Computed properties of Cs2ScAlTe4 (C2)

This crystal was derived from CsAlTe2 (C2/c) by replacing 50% of the Al by Sc in an ordered pattern.

Structure relaxed by r2SCAN in our DFT code. Relaxed separately: the hybrid HSE06 (VASP) and PBEsol (our DFT code).

Computing times, on virtual CPUs of a shared AMD EPYC server
Method | k-points | One run
r2SCAN (our DFT code) | 4×4×4 | 2.1 min on 1 CPU
PBEsol (our DFT code) | 4×4×4 | 84 s on 1 CPU
r2SCAN+D3(BJ) (our DFT code) | 4×4×4 | 81 s on 1 CPU
LC-ωPBE (VASP) | 3×3×3 | not given
HSE06 (VASP) | 3×3×3 | not given
One run is the wall time to compute the 8-atom cell from scratch, at fixed geometry with those k-points, plus any analysis of its bands, orbitals and charges, which differs between methods. Semilocal runs correct the energies, forces and stresses of LC-ωPBE (VASP) and HSE06 (VASP) for a coarse k-mesh, and a single run's time leaves them out.

Spin-orbit coupling is left out of the properties listed below, though the crystal holds Te. The HSE06 k-mesh is coarse, which can put its gap about 0.05 eV off.

The crystal is monoclinic, C2 (No. 5), with a = 8.455 Å, b = 13.620 Å, c = 6.628 Å, β = 113.2°. Its sites are Sc 2b (0, 0.5036, 1/2); Al 2a (0, 0.4967, 0); Te 4c (0.196, 0.3899, 0.338), 4c (0.304, 0.1096, 0.129); Cs 2b (0, 0.1399, 1/2), 2a (0, 0.8608, 0). Cs has 8 Te at 3.96 to 4.22 Å.

Property | r2SCAN | HSE06 | PBEsol
Band gap (eV) | 2.29 | 2.85 | 1.90
Formation energy (eV/atom) | −1.233 | −1.191 | −0.991
Volume per atom (Å³) | 43.84 | 44.50 | 40.92
Mean static permittivity | n/a | n/a | 8.6
Bulk modulus (GPa) | n/a | n/a | 12
Harmonic-mean electron mass (m_e) | n/a | 1.073 | n/a

In r2SCAN the gap is nearly direct; the valence edge is mainly Te p; the conduction edge is mainly Sc d. LC-ωPBE typically makes a semiconductor's gap 4.5 eV too wide. The hybrid LC-ωPBE in the program VASP disagrees on the band gap, giving 7.39 eV.

At 0 K, r2SCAN finds a vibration that is very soft or unstable, though PBEsol finds no imaginary vibration at the zone centre. Its r2SCAN energy of mixing from CsAlTe2 and CsScTe2 in the C2/c structure is −18 meV/atom.